Relaxed structures: Mg2Cd6S3Se5

In Mg2Cd6S3Se5, a fraction x of the Mg atoms was replaced by Zn. Every composition used one cell of 16 atoms with 2 of these sites, and the atoms and the lattice relaxed.

Mg2Cd6S3Se5 (Cm), relaxed in PBE (VASP):
{"group": "Cm", "cell": {"a": 28.784, "b": 4.285, "c": 7.422, "beta": 104.94}, "sites": [["Cd", "2a", 0.1279, 0, 0.4703], ["Cd", "2a", 0.1285, 0.5, 0.9531], ["Cd", "2a", 0.2524, 0, 0.9192], ["Cd", "2a", 0.2559, 0.5, 0.4226], ["Cd", "2a", 0.4959, 0.5, 0.6629], ["Cd", "2a", 0.4974, 0, 0.1634], ["Mg", "2a", 0.371, 0.5, 0.2026], ["Mg", "2a", 0.3714, 0, 0.7063], ["S", "2a", 0.1594, 0, 0.8273], ["S", "2a", 0.2822, 0.5, 0.1132], ["S", "2a", 0.2829, 0, 0.6187], ["Se", "2a", 0.0314, 0, 0.3663], ["Se", "2a", 0.0318, 0.5, 0.8632], ["Se", "2a", 0.1597, 0.5, 0.3253], ["Se", "2a", 0.3996, 0.5, 0.5658], ["Se", "2a", 0.4008, 0, 0.0679]]}

Mg2Cd6S3Se5 (Cm), relaxed in LDA (SIESTA):
{"group": "Cm", "cell": {"a": 27.956, "b": 4.163, "c": 7.211, "beta": 104.93}, "sites": [["Cd", "2a", 0.1286, 0, 0.4722], ["Cd", "2a", 0.1289, 0.5, 0.9527], ["Cd", "2a", 0.2514, 0, 0.9184], ["Cd", "2a", 0.2554, 0.5, 0.4218], ["Cd", "2a", 0.4966, 0.5, 0.6634], ["Cd", "2a", 0.4988, 0, 0.1646], ["Mg", "2a", 0.3706, 0.5, 0.2017], ["Mg", "2a", 0.3709, 0, 0.7064], ["S", "2a", 0.1588, 0, 0.8275], ["S", "2a", 0.2803, 0.5, 0.111], ["S", "2a", 0.2809, 0, 0.6171], ["Se", "2a", 0.0324, 0, 0.3677], ["Se", "2a", 0.0325, 0.5, 0.8633], ["Se", "2a", 0.1593, 0.5, 0.3244], ["Se", "2a", 0.4005, 0.5, 0.5665], ["Se", "2a", 0.4024, 0, 0.0696]]}

MgZnCd6S3Se5 (Cm), relaxed in LDA (SIESTA):
{"group": "Cm", "cell": {"a": 27.872, "b": 4.13, "c": 7.141, "beta": 104.82}, "sites": [["Cd", "2a", 0.1272, 0, 0.7836], ["Cd", "2a", 0.1294, 0.5, 0.3054], ["Cd", "2a", 0.2524, 0, 0.5888], ["Cd", "2a", 0.2566, 0.5, 0.0889], ["Cd", "2a", 0.4938, 0.5, 0.3244], ["Cd", "2a", 0.4982, 0, 0.8367], ["Mg", "2a", 0.3711, 0.5, 0.5389], ["S", "2a", 0.1599, 0, 0.4923], ["S", "2a", 0.281, 0.5, 0.4511], ["S", "2a", 0.2851, 0, 0.9505], ["Se", "2a", 0.031, 0, 0.6942], ["Se", "2a", 0.0328, 0.5, 0.2058], ["Se", "2a", 0.1603, 0.5, 0.9932], ["Se", "2a", 0.3975, 0.5, 0.2171], ["Se", "2a", 0.4016, 0, 0.7448], ["Zn", "2a", 0.3703, 0, 0.0326]]}

Zn2Cd6S3Se5 (Cm), relaxed in LDA (SIESTA):
{"group": "Cm", "cell": {"a": 27.77, "b": 4.091, "c": 7.089, "beta": 104.78}, "sites": [["Cd", "2a", 0.1276, 0, 0.47], ["Cd", "2a", 0.128, 0.5, 0.9514], ["Cd", "2a", 0.2534, 0, 0.9206], ["Cd", "2a", 0.2578, 0.5, 0.4241], ["Cd", "2a", 0.493, 0.5, 0.6608], ["Cd", "2a", 0.4956, 0, 0.1616], ["S", "2a", 0.1606, 0, 0.8286], ["S", "2a", 0.2852, 0.5, 0.1156], ["S", "2a", 0.2858, 0, 0.6224], ["Se", "2a", 0.0313, 0, 0.3676], ["Se", "2a", 0.0315, 0.5, 0.8624], ["Se", "2a", 0.1614, 0.5, 0.3258], ["Se", "2a", 0.3966, 0.5, 0.5627], ["Se", "2a", 0.3987, 0, 0.0659], ["Zn", "2a", 0.3707, 0.5, 0.2013], ["Zn", "2a", 0.3711, 0, 0.7073]]}
